Trigonal RbNbCl6 from first principles

The starting structure is a calculated one from the Open Quantum Materials Database.

Structure relaxed by PBEsol in the program VASP. Also run on that structure: the hybrid HSE06 (VASP). Relaxed separately: the machine-learned potential PET-OMAD-S and r2SCAN (GPAW).

Computing times, on virtual CPUs of a shared AMD EPYC server
Method | k-points | One run
PBEsol (VASP) | 4×4×4 | not given
r2SCAN (GPAW) | 4×4×4 | 1.8 min on 2 CPUs
TASK (GPAW) | 4×4×4 | 1.7 min on 2 CPUs
HSE06 (VASP) | 3×3×3 | not given
sX-LDA (VASP) | 3×3×3 | not given
PET-OMAD-S | n/a | under 1 s on 1 CPU
One run is the wall time to compute the 8-atom cell from scratch, at fixed geometry with those k-points, plus any analysis of its bands, orbitals and charges, which differs between methods. Semilocal runs correct the energies, forces and stresses of HSE06 (VASP) and sX-LDA (VASP) for a coarse k-mesh, and a single run's time leaves them out.

The HSE06 k-mesh is coarse, which can put its gap about 0.05 eV off.

data_RbNbCl6
_symmetry_space_group_name_H-M 'R-3'
_symmetry_Int_Tables_number 148
_cell_length_a 9.432
_cell_length_b 9.432
_cell_length_c 8.547
_cell_angle_alpha 90
_cell_angle_beta 90
_cell_angle_gamma 120
loop_
_atom_site_label
_atom_site_fract_x
_atom_site_fract_y
_atom_site_fract_z
Cl1 0.1662 0.4408 0.0066
Rb1 0 0 0
Nb1 0 0 0.5

At 0 K, PBEsol finds no imaginary vibration at the zone centre.

Property | PBEsol | HSE06 | PET-OMAD-S | r2SCAN
Band gap (eV) | 2.26 | 3.43 | n/a | 2.56
Formation energy (eV/atom) | −1.534 | n/a | −1.524 | −1.755
Volume per atom (Å³) | 27.44 | n/a | 27.71 | 27.67
Bulk modulus (GPa) | 10 | n/a | 9 | 13
Shear modulus (GPa) | 5 | n/a | 4 | 7
Debye temperature from elasticity (K) | 144 | n/a | 136 | 175

In PBEsol the gap is nearly direct; the valence edge is mainly Cl p; the conduction edge is mainly Nb d. Local-orbital LDA in the program SIESTA disagrees on the volume per atom, giving 24.14 Å³.